Relaxed structures: AgCuMgSnTe4

A uniaxial stress strained AgCuMgSnTe4 along [001]. Positive strain is tensile. The atoms and the rest of the lattice relaxed, so that the only stress is the imposed one.

AgCuMgSnTe4 (I-4), relaxed in r2SCAN+D3(BJ)-ATM (our DFT code):
{"group": "I-4", "cell": {"a": 6.334, "c": 12.47}, "sites": [["Ag", "2a", 0, 0, 0], ["Cu", "2b", 0, 0, 0.5], ["Mg", "2d", 0, 0.5, 0.75], ["Sn", "2c", 0, 0.5, 0.25], ["Te", "8g", 0.2353, 0.7628, 0.3841]]}

AgCuMgSnTe4 (I-4), relaxed in HSE06 (VASP):
{"group": "I-4", "cell": {"a": 6.36, "c": 12.592}, "sites": [["Ag", "2a", 0, 0, 0], ["Cu", "2b", 0, 0, 0.5], ["Mg", "2d", 0, 0.5, 0.75], ["Sn", "2c", 0, 0.5, 0.25], ["Te", "8g", 0.2347, 0.7599, 0.3821]]}

AgCuMgSnTe4 (I-4), relaxed in LDA (CP2K):
{"group": "I-4", "cell": {"a": 6.284, "c": 12.367}, "sites": [["Ag", "2a", 0, 0, 0], ["Cu", "2b", 0, 0, 0.5], ["Mg", "2d", 0, 0.5, 0.75], ["Sn", "2c", 0, 0.5, 0.25], ["Te", "8g", 0.2349, 0.7606, 0.3862]]}

AgCuMgSnTe4 (I-4), -2% uniaxial strain along [001], relaxed in r2SCAN (our DFT code):
{"group": "I-4", "cell": {"a": 6.415, "c": 12.282}, "sites": [["Ag", "2a", 0, 0, 0], ["Cu", "2b", 0, 0, 0.5], ["Mg", "2d", 0, 0.5, 0.75], ["Sn", "2c", 0, 0.5, 0.25], ["Te", "8g", 0.2346, 0.7622, 0.3845]]}

AgCuMgSnTe4 (I-4), -2% uniaxial strain along [001], relaxed in PBEsol (our DFT code):
{"group": "I-4", "cell": {"a": 6.372, "c": 12.14}, "sites": [["Ag", "2a", 0, 0, 0], ["Cu", "2b", 0, 0, 0.5], ["Mg", "2d", 0, 0.5, 0.75], ["Sn", "2c", 0, 0.5, 0.25], ["Te", "8g", 0.2359, 0.7619, 0.387]]}

AgCuMgSnTe4 (I-4), -2% uniaxial strain along [001], relaxed in r2SCAN+D3(BJ)-ATM (our DFT code):
{"group": "I-4", "cell": {"a": 6.385, "c": 12.22}, "sites": [["Ag", "2a", 0, 0, 0], ["Cu", "2b", 0, 0, 0.5], ["Mg", "2d", 0, 0.5, 0.75], ["Sn", "2c", 0, 0.5, 0.25], ["Te", "8g", 0.235, 0.7625, 0.3846]]}

AgCuMgSnTe4 (I-4), -2% uniaxial strain along [001], relaxed in HSE06 (VASP):
{"group": "I-4", "cell": {"a": 6.408, "c": 12.346}, "sites": [["Ag", "2a", 0, 0, 0], ["Cu", "2b", 0, 0, 0.5], ["Mg", "2d", 0, 0.5, 0.75], ["Sn", "2c", 0, 0.5, 0.25], ["Te", "8g", 0.2345, 0.7597, 0.3827]]}

AgCuMgSnTe4 (I-4), -2% uniaxial strain along [001], relaxed in LDA (CP2K):
{"group": "I-4", "cell": {"a": 6.334, "c": 12.119}, "sites": [["Ag", "2a", 0, 0, 0], ["Cu", "2b", 0, 0, 0.5], ["Mg", "2d", 0, 0.5, 0.75], ["Sn", "2c", 0, 0.5, 0.25], ["Te", "8g", 0.2347, 0.7603, 0.3867]]}

AgCuMgSnTe4 (I-4), -1% uniaxial strain along [001], relaxed in r2SCAN (our DFT code):
{"group": "I-4", "cell": {"a": 6.39, "c": 12.407}, "sites": [["Ag", "2a", 0, 0, 0], ["Cu", "2b", 0, 0, 0.5], ["Mg", "2d", 0, 0.5, 0.75], ["Sn", "2c", 0, 0.5, 0.25], ["Te", "8g", 0.2347, 0.7623, 0.3843]]}

AgCuMgSnTe4 (I-4), -1% uniaxial strain along [001], relaxed in PBEsol (our DFT code):
{"group": "I-4", "cell": {"a": 6.346, "c": 12.264}, "sites": [["Ag", "2a", 0, 0, 0], ["Cu", "2b", 0, 0, 0.5], ["Mg", "2d", 0, 0.5, 0.75], ["Sn", "2c", 0, 0.5, 0.25], ["Te", "8g", 0.236, 0.762, 0.3867]]}

AgCuMgSnTe4 (I-4), -1% uniaxial strain along [001], relaxed in r2SCAN+D3(BJ)-ATM (our DFT code):
{"group": "I-4", "cell": {"a": 6.359, "c": 12.345}, "sites": [["Ag", "2a", 0, 0, 0], ["Cu", "2b", 0, 0, 0.5], ["Mg", "2d", 0, 0.5, 0.75], ["Sn", "2c", 0, 0.5, 0.25], ["Te", "8g", 0.2352, 0.7627, 0.3843]]}

AgCuMgSnTe4 (I-4), -1% uniaxial strain along [001], relaxed in HSE06 (VASP):
{"group": "I-4", "cell": {"a": 6.385, "c": 12.472}, "sites": [["Ag", "2a", 0, 0, 0], ["Cu", "2b", 0, 0, 0.5], ["Mg", "2d", 0, 0.5, 0.75], ["Sn", "2c", 0, 0.5, 0.25], ["Te", "8g", 0.2346, 0.7598, 0.3824]]}

AgCuMgSnTe4 (I-4), -1% uniaxial strain along [001], relaxed in LDA (CP2K):
{"group": "I-4", "cell": {"a": 6.309, "c": 12.243}, "sites": [["Ag", "2a", 0, 0, 0], ["Cu", "2b", 0, 0, 0.5], ["Mg", "2d", 0, 0.5, 0.75], ["Sn", "2c", 0, 0.5, 0.25], ["Te", "8g", 0.2348, 0.7605, 0.3864]]}

AgCuMgSnTe4 (I-4), +1% uniaxial strain along [001], relaxed in r2SCAN (our DFT code):
{"group": "I-4", "cell": {"a": 6.341, "c": 12.658}, "sites": [["Ag", "2a", 0, 0, 0], ["Cu", "2b", 0, 0, 0.5], ["Mg", "2d", 0, 0.5, 0.75], ["Sn", "2c", 0, 0.5, 0.25], ["Te", "8g", 0.2349, 0.7625, 0.3838]]}

AgCuMgSnTe4 (I-4), +1% uniaxial strain along [001], relaxed in PBEsol (our DFT code):
{"group": "I-4", "cell": {"a": 6.296, "c": 12.511}, "sites": [["Ag", "2a", 0, 0, 0], ["Cu", "2b", 0, 0, 0.5], ["Mg", "2d", 0, 0.5, 0.75], ["Sn", "2c", 0, 0.5, 0.25], ["Te", "8g", 0.2362, 0.7623, 0.3863]]}

AgCuMgSnTe4 (I-4), +1% uniaxial strain along [001], relaxed in r2SCAN+D3(BJ)-ATM (our DFT code):
{"group": "I-4", "cell": {"a": 6.309, "c": 12.594}, "sites": [["Ag", "2a", 0, 0, 0], ["Cu", "2b", 0, 0, 0.5], ["Mg", "2d", 0, 0.5, 0.75], ["Sn", "2c", 0, 0.5, 0.25], ["Te", "8g", 0.2354, 0.7629, 0.3839]]}

AgCuMgSnTe4 (I-4), +1% uniaxial strain along [001], relaxed in HSE06 (VASP):
{"group": "I-4", "cell": {"a": 6.336, "c": 12.724}, "sites": [["Ag", "2a", 0, 0, 0], ["Cu", "2b", 0, 0, 0.5], ["Mg", "2d", 0, 0.5, 0.75], ["Sn", "2c", 0, 0.5, 0.25], ["Te", "8g", 0.2349, 0.76, 0.3818]]}

AgCuMgSnTe4 (I-4), +1% uniaxial strain along [001], relaxed in LDA (CP2K):
{"group": "I-4", "cell": {"a": 6.26, "c": 12.49}, "sites": [["Ag", "2a", 0, 0, 0], ["Cu", "2b", 0, 0, 0.5], ["Mg", "2d", 0, 0.5, 0.75], ["Sn", "2c", 0, 0.5, 0.25], ["Te", "8g", 0.2351, 0.7608, 0.3859]]}

AgCuMgSnTe4 (I-4), +2% uniaxial strain along [001], relaxed in r2SCAN (our DFT code):
{"group": "I-4", "cell": {"a": 6.317, "c": 12.783}, "sites": [["Ag", "2a", 0, 0, 0], ["Cu", "2b", 0, 0, 0.5], ["Mg", "2d", 0, 0.5, 0.75], ["Sn", "2c", 0, 0.5, 0.25], ["Te", "8g", 0.235, 0.7626, 0.3835]]}

AgCuMgSnTe4 (I-4), +2% uniaxial strain along [001], relaxed in PBEsol (our DFT code):
{"group": "I-4", "cell": {"a": 6.272, "c": 12.635}, "sites": [["Ag", "2a", 0, 0, 0], ["Cu", "2b", 0, 0, 0.5], ["Mg", "2d", 0, 0.5, 0.75], ["Sn", "2c", 0, 0.5, 0.25], ["Te", "8g", 0.2364, 0.7625, 0.386]]}

AgCuMgSnTe4 (I-4), +2% uniaxial strain along [001], relaxed in r2SCAN+D3(BJ)-ATM (our DFT code):
{"group": "I-4", "cell": {"a": 6.285, "c": 12.719}, "sites": [["Ag", "2a", 0, 0, 0], ["Cu", "2b", 0, 0, 0.5], ["Mg", "2d", 0, 0.5, 0.75], ["Sn", "2c", 0, 0.5, 0.25], ["Te", "8g", 0.2355, 0.763, 0.3836]]}

AgCuMgSnTe4 (I-4), +2% uniaxial strain along [001], relaxed in HSE06 (VASP):
{"group": "I-4", "cell": {"a": 6.314, "c": 12.85}, "sites": [["Ag", "2a", 0, 0, 0], ["Cu", "2b", 0, 0, 0.5], ["Mg", "2d", 0, 0.5, 0.75], ["Sn", "2c", 0, 0.5, 0.25], ["Te", "8g", 0.235, 0.7601, 0.3815]]}

AgCuMgSnTe4 (I-4), +2% uniaxial strain along [001], relaxed in LDA (CP2K):
{"group": "I-4", "cell": {"a": 6.235, "c": 12.614}, "sites": [["Ag", "2a", 0, 0, 0], ["Cu", "2b", 0, 0, 0.5], ["Mg", "2d", 0, 0.5, 0.75], ["Sn", "2c", 0, 0.5, 0.25], ["Te", "8g", 0.2352, 0.761, 0.3857]]}

AgCuMgSnTe4 (I-4), +2% uniaxial strain along [001], other dimensions held, relaxed in r2SCAN (our DFT code):
{"group": "I-4", "cell": {"a": 6.366, "c": 12.783}, "sites": [["Ag", "2a", 0, 0, 0], ["Cu", "2b", 0, 0, 0.5], ["Mg", "2d", 0, 0.5, 0.75], ["Sn", "2c", 0, 0.5, 0.25], ["Te", "8g", 0.2345, 0.7622, 0.3835]]}

AgCuMgSnTe4 (I-4), +2% uniaxial strain along [001], other dimensions held, relaxed in PBEsol (our DFT code):
{"group": "I-4", "cell": {"a": 6.321, "c": 12.635}, "sites": [["Ag", "2a", 0, 0, 0], ["Cu", "2b", 0, 0, 0.5], ["Mg", "2d", 0, 0.5, 0.75], ["Sn", "2c", 0, 0.5, 0.25], ["Te", "8g", 0.2358, 0.762, 0.3862]]}

AgCuMgSnTe4 (I-4), +2% uniaxial strain along [001], other dimensions held, relaxed in r2SCAN+D3(BJ)-ATM (our DFT code):
{"group": "I-4", "cell": {"a": 6.334, "c": 12.719}, "sites": [["Ag", "2a", 0, 0, 0], ["Cu", "2b", 0, 0, 0.5], ["Mg", "2d", 0, 0.5, 0.75], ["Sn", "2c", 0, 0.5, 0.25], ["Te", "8g", 0.235, 0.7625, 0.3836]]}

AgCuMgSnTe4 (I-4), +2% uniaxial strain along [001], other dimensions held, relaxed in HSE06 (VASP):
{"group": "I-4", "cell": {"a": 6.362, "c": 12.85}, "sites": [["Ag", "2a", 0, 0, 0], ["Cu", "2b", 0, 0, 0.5], ["Mg", "2d", 0, 0.5, 0.75], ["Sn", "2c", 0, 0.5, 0.25], ["Te", "8g", 0.2344, 0.7595, 0.3815]]}

AgCuMgSnTe4 (I-4), +2% uniaxial strain along [001], other dimensions held, relaxed in LDA (CP2K):
{"group": "I-4", "cell": {"a": 6.284, "c": 12.614}, "sites": [["Ag", "2a", 0, 0, 0], ["Cu", "2b", 0, 0, 0.5], ["Mg", "2d", 0, 0.5, 0.75], ["Sn", "2c", 0, 0.5, 0.25], ["Te", "8g", 0.2347, 0.7604, 0.3859]]}
